Crystal record: Ga4BSbAs4 (Imm2)

This crystal was derived from Ga4BPAs4 (Imm2; itself made from GaAs by substitution) by replacing P by Sb.

Method
The geometry is from r2SCAN (VASP, 520 eV cutoff) under symmetry constraints. Single-point runs followed with G0W0@HSE06 (VASP). Values from PBEsol (VASP) follow a separate relaxation.

Computing times, on virtual CPUs of a shared AMD EPYC server
Method | k-points | One run
r2SCAN (VASP) | 9×9×9 | 3.6 min on 16 CPUs
PBEsol (VASP) | 9×9×9 | 3 min on 12 CPUs
SCAN (VASP) | 9×9×9 | 14 min on 6 CPUs
SCAN+rVV10 (VASP) | 9×9×9 | 6.6 min on 8 CPUs
HSE06 (VASP) | 5×5×5 | 56 min on 16 CPUs
r2SCAN0 (VASP) | 4×4×4 | 48 min on 16 CPUs
G0W0@HSE06 (VASP) | 3×3×3 | 75 min on 16 CPUs
evGW0@r2SCAN (VASP) | 3×3×3 | 40 min on 16 CPUs
One run is the wall time to compute the 10-atom cell from scratch, at fixed geometry with those k-points, plus any analysis of its bands, orbitals and charges, which differs between methods. Semilocal runs correct the energies, forces and stresses of r2SCAN0 (VASP) for a coarse k-mesh, and a single run's time leaves them out.

The G0W0@HSE06 gap is rough, as its basis and k-mesh aren't fully converged. Spin-orbit coupling is left out of the properties listed below, though the crystal holds Sb.

Properties
Property | r2SCAN | G0W0@HSE06 | PBEsol
Band gap (eV) | 0.19 | 0.87 | 0.00
Formation energy (eV/atom) | −0.224 | n/a | −0.105
Volume per atom (Å³) | 21.91 | n/a | 21.76

The r2SCAN gap is so narrow that the bands may be crossed or inverted. The self-consistent evGW0@r2SCAN in the program VASP gives a band gap of 0.76 eV. r2SCAN0 typically makes a semiconductor's gap 0.7 eV too wide. The hybrid r2SCAN0 in the program VASP disagrees on the band gap, giving 1.40 eV.

Stability
At 0 K, the machine-learned potential PET-OMAD-S finds no imaginary vibration in a supercell of 40 atoms.

Structure
The crystal is orthorhombic (Imm2). Its primitive cell in POSCAR format:
Ga4BSbAs4
1.0
0 0 3.9408
0 -3.9346 0
14.1315 1.9673 1.9704
B Sb Ga As
1 1 4 4
Direct
0.2047 0.7953 0.5905
0.6602 0.8398 0.6797
0.9995 0.0005 0.0011
0.6011 0.3989 0.7978
0.796 0.204 0.408
0.3977 0.6023 0.2046
0.2447 0.2553 0.5105
0.8468 0.6532 0.3063
0.4487 0.0513 0.1026
0.0506 0.4494 0.8988